Relaxed structures: Ni4GeSi3

Biaxial strain was applied to Ni4GeSi3 in the (11-20) plane. Positive strain is tensile. Indices refer to the conventional cell of the ordered crystal (R3). On the cubic axes of the simpler crystal in which Si and Ge aren't told apart, (11-20) is of the type {110}. The atoms and the rest of the lattice relaxed, so that the only stress is the imposed one.

Ni4GeSi3 (R3), -0.5% biaxial strain in the (11-20) plane, relaxed in PBEsol:
8
Lattice="3.1931 -0.0004 -3.1969 3.1935 -0.0006 3.1974 0.0575 -4.495 0.0001" pbc="T T T"
Si 3.224 -2.956 -2.214
Ni 3.853 -0.626 -1.596
Ni 1.613 -3.835 -0.68
Ni 4.211 -2.938 -0.006
Ge 2.238 -1.562 0.005
Si 4.811 -0.687 0.601
Si 2.64 -3.799 1.612
Ni 3.187 -1.581 2.281

Ni4GeSi3 (R3), -1% biaxial strain in the (11-20) plane, relaxed in PBEsol:
8
Lattice="3.1767 -0.0003 -3.2143 3.1778 -0.0007 3.2154 0.0572 -4.4724 0.0003" pbc="T T T"
Si 3.206 -2.938 -2.228
Ni 3.832 -0.625 -1.596
Ni 1.604 -3.817 -0.682
Ni 4.19 -2.923 -0.013
Ge 2.225 -1.554 0.01
Si 4.79 -0.682 0.607
Si 2.628 -3.78 1.616
Ni 3.171 -1.574 2.29

Ni4GeSi3 (R3), -1.5% biaxial strain in the (11-20) plane, relaxed in PBEsol:
8
Lattice="3.1597 0.0001 -3.2327 3.1627 -0.001 3.2359 0.0569 -4.4498 0.0007" pbc="T T T"
Si 3.187 -2.92 -2.241
Ni 3.811 -0.623 -1.595
Ni 1.595 -3.8 -0.682
Ni 4.17 -2.907 -0.02
Ge 2.21 -1.546 0.017
Si 4.769 -0.677 0.615
Si 2.617 -3.762 1.622
Ni 3.158 -1.568 2.3

Ni4GeSi3 (R3), -1.5% biaxial strain in the (11-20) plane, other dimensions held, relaxed in PBEsol:
8
Lattice="3.1612 -0.0005 -3.18 3.1612 -0.0005 3.18 0.0569 -4.4498 0" pbc="T T T"
Si 3.192 -2.924 -2.205
Ni 3.81 -0.626 -1.584
Ni 1.598 -3.794 -0.67
Ni 4.17 -2.91 -0.011
Ge 2.216 -1.546 0.007
Si 4.764 -0.679 0.601
Si 2.612 -3.762 1.599
Ni 3.157 -1.562 2.262
